Trigonal Ge4Sn2S3Te3 from first principles

Ge4Sn2S3Te3 was modelled from Pb4Sn2S3Te3 (P3m1; itself made from PbTe by substitution) by replacing Pb by Ge.

We optimised the atoms and lattice with plane-wave r2SCAN in VASP, keeping the symmetry. For comparison we relaxed it with PBEsol (VASP) and the machine-learned potential PET-OMAD-S.

Computing times, on virtual CPUs of a shared Intel Xeon server
Method | k-points | One run
r2SCAN (VASP) | 10×10×2 | not given
r2SCAN (GPAW) | 10×10×2 | 15 min on 8 CPUs
PBEsol (VASP) | 10×10×2 | not given
HSE06 (VASP) | 5×5×1 | not given
G0W0@HSE06 (VASP) | 4×4×1 | not given
evGW@r2SCAN (VASP) | 4×4×1 | not given
PET-OMAD-S | n/a | under 1 s on 1 CPU
One run is the wall time to compute the 12-atom cell from scratch, at fixed geometry with those k-points, plus any analysis of its bands, orbitals and charges, which differs between methods.

A machine-learned potential finds that this structure, once disturbed, distorts and gains at least 20 meV per atom. Spin-orbit coupling is left out of the properties listed below, though the crystal holds Te. The formation energy's elemental references include the S8 molecule.

data_Ge4Sn2S3Te3
_symmetry_space_group_name_H-M 'P3m1'
_symmetry_Int_Tables_number 156
_cell_length_a 4.07
_cell_length_b 4.07
_cell_length_c 21.711
_cell_angle_alpha 90
_cell_angle_beta 90
_cell_angle_gamma 120
loop_
_atom_site_label
_atom_site_fract_x
_atom_site_fract_y
_atom_site_fract_z
S1 0 0 0.9865
S2 0.3333 0.6667 0.6458
S3 0 0 0.5016
Sn1 0.3333 0.6667 0.9247
Sn2 0 0 0.2686
Te1 0.6667 0.3333 0.8087
Te2 0.6667 0.3333 0.3509
Te3 0.3333 0.6667 0.1494
Ge1 0 0 0.7387
Ge2 0.6667 0.3333 0.5941
Ge3 0.3333 0.6667 0.4511
Ge4 0.6667 0.3333 0.0799

Property | Method and value
Band gap (eV) | r2SCAN gives 0.12, PBEsol gives 0.00
Formation energy (eV/atom) | r2SCAN gives −0.130, PBEsol gives −0.205, PET-OMAD-S gives −0.212
Volume per atom (Å³) | r2SCAN gives 25.96, PBEsol gives 23.99, PET-OMAD-S gives 23.97

evGW@r2SCAN tends to overestimate gaps. The self-consistent evGW@r2SCAN in the program VASP gives a band gap of 0.15 eV.

At 0 K, PET-OMAD-S finds it unstable, with imaginary vibration at the zone centre (down to 57i cm⁻¹).